Crystal record: SrBi2PbO6 (R3)

SrBi2PbO6 was built from SrBi2TiO6 (R3) by replacing Ti by Pb.

The geometry is from r2SCAN (VASP, 520 eV cutoff) under symmetry constraints. Single-point runs followed with the hybrid HSE06 (VASP). Values from PBEsol (VASP) and the machine-learned potential SevenNet-0 follow a separate relaxation.

Computing times, on virtual CPUs of a shared Intel Xeon server
Method | k-points | One run
r2SCAN (VASP) | 7×7×7 | 4.1 min on 4 CPUs
PBEsol (VASP) | 7×7×7 | 3 min on 2 CPUs
SCAN (VASP) | 7×7×7 | 3.2 min on 4 CPUs
HSE06 (VASP) | 6×6×6 | 28 min on 16 CPUs
DD-r2SCANH (VASP) | 4×4×4 | 6.1 min on 16 CPUs
HSE06+BSE (VASP) | 6×6×6 | 27 min on 16 CPUs
SevenNet-0 | n/a | under 1 s on 1 CPU
One run is the wall time to compute the 10-atom cell from scratch, at fixed geometry with those k-points, plus any analysis of its bands, orbitals and charges, which differs between methods. HSE06 (VASP) takes its exact exchange from every second k-point along each axis. One run of DD-r2SCANH (VASP) leaves out the run for its permittivity. The time of a method with +BSE in its name includes its semilocal bands and screening, but not the run whose gap it borrows.

Spin-orbit coupling is left out of the properties listed below, though the crystal holds Bi and Pb. Optical values are for the mean permittivity over polarisations, from direct transitions, broadened by 0.1 eV or more, and lack excitons, local fields and phonons. They have a k-mesh of their own (10×10×10), which can leave them a few per cent off. For HSE06 they come from the transitions of r2SCAN, all moved by the difference between the direct gaps, which can jump by a few tenths of an eV where that gap changes its k-point or its bands. The onset of absorption is not the band gap. In tests on known crystals, it was typically 23% too low in PBEsol and 8% too low in r2SCAN, but 9% too high with the hybrid HSE06. In tests on transparent crystals, the index at 589 nm was typically 11% too high in PBEsol and 6% too high in r2SCAN, and 3 or 4% off with the hybrid HSE06.

{"space_group": "R3 (No. 146, hexagonal axes)", "abc_angstrom": [6.103, 6.103, 15.198], "angles": [90, 90, 120], "sites": [["O", "9b", 0.3242, 0.4013, 0.2815], ["O", "9b", 0.0479, 0.3115, 0.1184], ["Pb", "3a", 0, 0, 0.5078], ["Sr", "3a", 0, 0, 0.9952], ["Bi", "3a", 0, 0, 0.2191], ["Bi", "3a", 0, 0, 0.7181]]}

Sr has 6 O at 2.43 to 2.58 Å; Bi has 6 O at 2.24 to 2.60 Å; Pb has 6 O at 2.16 to 2.28 Å.

Band gap (eV): r2SCAN gives 2.23, HSE06 gives 3.03, PBEsol gives 1.77
Formation energy (eV/atom): r2SCAN gives −1.590, PBEsol gives −1.532, SevenNet-0 gives −1.485
Volume per atom (Å³): r2SCAN gives 16.34, PBEsol gives 16.13, SevenNet-0 gives 16.96
Onset of strong absorption (10 per μm), in eV: r2SCAN gives 2.37, HSE06 gives 3.13, PBEsol gives 1.99
Reflectance at 589 nm (%): r2SCAN gives 21.8, HSE06 gives 17.0, PBEsol gives 24.1
Refractive index at 589 nm: r2SCAN gives 2.75, HSE06 gives 2.40, PBEsol gives 2.84

In r2SCAN the gap is indirect; the valence edge is mainly O p; the conduction edge is mainly O p and Pb s. Excitons were added by the Bethe-Salpeter equation (HSE06+BSE, in VASP), on r2SCAN bands moved rigidly to the gap of HSE06. In tests, such excitons' binding energies lay 10 to 90% above those of published calculations. The ions are held still. In a polar crystal their screening weakens the real binding, at times severalfold if it is well under 1 eV. HSE06's gap is often 1 to 3 eV too narrow in a wide-gap crystal, and about 1 eV in a thin film, which puts the excitons too low by as much, and an index up to 15% too high. In HSE06+BSE, the lowest direct exciton's binding energy is 0.66 eV, the lowest bright exciton's energy is 2.46 eV and the onset of strong absorption is 2.65 eV. The binding energy counts from the smallest direct gap, and that exciton is bright.

At 0 K, SevenNet-0 finds no imaginary vibration in a supercell of 80 atoms.